Relaxed structures: Sr2Au

In Sr2Au, every Au atom was replaced by Cu, Zn or Pd. Each began in the structure of Sr2Au, and the atoms and the lattice relaxed within its symmetry.

Sr2Au (I4/mcm), relaxed in SCAN (VASP):
{"group": "I4/mcm", "cell": {"a": 7.581, "c": 7.363}, "sites": [["Au", "4a", 0, 0, 0.25], ["Sr", "8h", 0.1912, 0.3088, 0.5]]}

Sr2Cu (I4/mcm), relaxed in PBEsol (our DFT code):
{"group": "I4/mcm", "cell": {"a": 7.57, "c": 7.025}, "sites": [["Cu", "4a", 0, 0, 0.25], ["Sr", "8h", 0.1833, 0.3167, 0.5]]}

Sr2Cu (I4/mcm), relaxed in SCAN (VASP):
{"group": "I4/mcm", "cell": {"a": 7.641, "c": 7.197}, "sites": [["Cu", "4a", 0, 0, 0.25], ["Sr", "8h", 0.1864, 0.3136, 0.5]]}

Sr2Zn (I4/mcm), relaxed in PBEsol (our DFT code):
{"group": "I4/mcm", "cell": {"a": 7.828, "c": 7.157}, "sites": [["Sr", "8h", 0.1799, 0.3201, 0.5], ["Zn", "4a", 0, 0, 0.25]]}

Sr2Pd (I4/mcm), relaxed in SCAN (VASP):
{"group": "I4/mcm", "cell": {"a": 7.473, "c": 7.158}, "sites": [["Pd", "4a", 0, 0, 0.25], ["Sr", "8h", 0.1929, 0.3071, 0.5]]}

Sr2Cu (I4/mcm), held on the lattice of Sr2Au, relaxed in r2SCAN (our DFT code):
{"group": "I4/mcm", "cell": {"a": 7.657, "c": 7.353}, "sites": [["Cu", "4a", 0, 0, 0.25], ["Sr", "8h", 0.1875, 0.3125, 0.5]]}

Sr2Cu (I4/mcm), held on the lattice of Sr2Au, relaxed in PBEsol (our DFT code):
{"group": "I4/mcm", "cell": {"a": 7.557, "c": 7.197}, "sites": [["Cu", "4a", 0, 0, 0.25], ["Sr", "8h", 0.1851, 0.3149, 0.5]]}

Sr2Cu (I4/mcm), held on the lattice of Sr2Au, relaxed in SCAN (VASP):
{"group": "I4/mcm", "cell": {"a": 7.581, "c": 7.363}, "sites": [["Cu", "4a", 0, 0, 0.25], ["Sr", "8h", 0.1885, 0.3115, 0.5]]}
